Relaxed structures: Sr4CaS5

In Sr4CaS5, every Ca atom was replaced by Mg, Ba or Pb. Each began in the structure of Sr4CaS5, and the atoms and the lattice relaxed within its symmetry.

Sr4CaS5 (I4/mmm), relaxed in SOGGA11 (VASP):
{"group": "I4/mmm", "cell": {"a": 4.276, "c": 30.179}, "sites": [["Ca", "2a", 0, 0, 0], ["S", "2b", 0, 0, 0.5], ["S", "4e", 0, 0, 0.0967], ["S", "4e", 0, 0, 0.3005], ["Sr", "4e", 0, 0, 0.1991], ["Sr", "4e", 0, 0, 0.402]]}

Sr4MgS5 (I4/mmm), unstable to distortion according to a learned potential, relaxed in SOGGA11 (VASP):
{"group": "I4/mmm", "cell": {"a": 4.232, "c": 29.551}, "sites": [["Mg", "2a", 0, 0, 0], ["S", "2b", 0, 0, 0.5], ["S", "4e", 0, 0, 0.0905], ["S", "4e", 0, 0, 0.3009], ["Sr", "4e", 0, 0, 0.1973], ["Sr", "4e", 0, 0, 0.405]]}

Sr4MgS5 (I4/mmm), unstable to distortion according to a learned potential, relaxed in WC (SIESTA):
{"group": "I4/mmm", "cell": {"a": 4.171, "c": 29.113}, "sites": [["Mg", "2a", 0, 0, 0], ["S", "2b", 0, 0, 0.5], ["S", "4e", 0, 0, 0.0926], ["S", "4e", 0, 0, 0.3008], ["Sr", "4e", 0, 0, 0.1977], ["Sr", "4e", 0, 0, 0.404]]}

Sr4BaS5 (I4/mmm), relaxed in SOGGA11 (VASP):
{"group": "I4/mmm", "cell": {"a": 4.375, "c": 30.918}, "sites": [["Ba", "2a", 0, 0, 0], ["S", "2b", 0, 0, 0.5], ["S", "4e", 0, 0, 0.1028], ["S", "4e", 0, 0, 0.2995], ["Sr", "4e", 0, 0, 0.2009], ["Sr", "4e", 0, 0, 0.3978]]}

Sr4PbS5 (I4/mmm), relaxed in SOGGA11 (VASP):
{"group": "I4/mmm", "cell": {"a": 4.289, "c": 30.394}, "sites": [["Pb", "2a", 0, 0, 0], ["S", "2b", 0, 0, 0.5], ["S", "4e", 0, 0, 0.0988], ["S", "4e", 0, 0, 0.3005], ["Sr", "4e", 0, 0, 0.1998], ["Sr", "4e", 0, 0, 0.4017]]}

Sr4PbS5 (I4/mmm), relaxed in WC (SIESTA):
{"group": "I4/mmm", "cell": {"a": 4.227, "c": 29.927}, "sites": [["Pb", "2a", 0, 0, 0], ["S", "2b", 0, 0, 0.5], ["S", "4e", 0, 0, 0.1002], ["S", "4e", 0, 0, 0.3002], ["Sr", "4e", 0, 0, 0.2002], ["Sr", "4e", 0, 0, 0.401]]}

Sr4PbS5 (I4/mmm), held on the lattice of Sr4CaS5, relaxed in r2SCAN (our DFT code):
{"group": "I4/mmm", "cell": {"a": 4.233, "c": 29.861}, "sites": [["Pb", "2a", 0, 0, 0], ["S", "2b", 0, 0, 0.5], ["S", "4e", 0, 0, 0.1], ["S", "4e", 0, 0, 0.3002], ["Sr", "4e", 0, 0, 0.2001], ["Sr", "4e", 0, 0, 0.4009]]}

Sr4PbS5 (I4/mmm), held on the lattice of Sr4CaS5, relaxed in PBEsol (our DFT code):
{"group": "I4/mmm", "cell": {"a": 4.182, "c": 29.506}, "sites": [["Pb", "2a", 0, 0, 0], ["S", "2b", 0, 0, 0.5], ["S", "4e", 0, 0, 0.1001], ["S", "4e", 0, 0, 0.3002], ["Sr", "4e", 0, 0, 0.2001], ["Sr", "4e", 0, 0, 0.4009]]}

Sr4PbS5 (I4/mmm), held on the lattice of Sr4CaS5, relaxed in SOGGA11 (VASP):
{"group": "I4/mmm", "cell": {"a": 4.276, "c": 30.179}, "sites": [["Pb", "2a", 0, 0, 0], ["S", "2b", 0, 0, 0.5], ["S", "4e", 0, 0, 0.0989], ["S", "4e", 0, 0, 0.3004], ["Sr", "4e", 0, 0, 0.1998], ["Sr", "4e", 0, 0, 0.4016]]}

Sr4PbS5 (I4/mmm), held on the lattice of Sr4CaS5, relaxed in WC (SIESTA):
{"group": "I4/mmm", "cell": {"a": 4.197, "c": 29.611}, "sites": [["Pb", "2a", 0, 0, 0], ["S", "2b", 0, 0, 0.5], ["S", "4e", 0, 0, 0.1003], ["S", "4e", 0, 0, 0.3002], ["Sr", "4e", 0, 0, 0.2002], ["Sr", "4e", 0, 0, 0.4009]]}
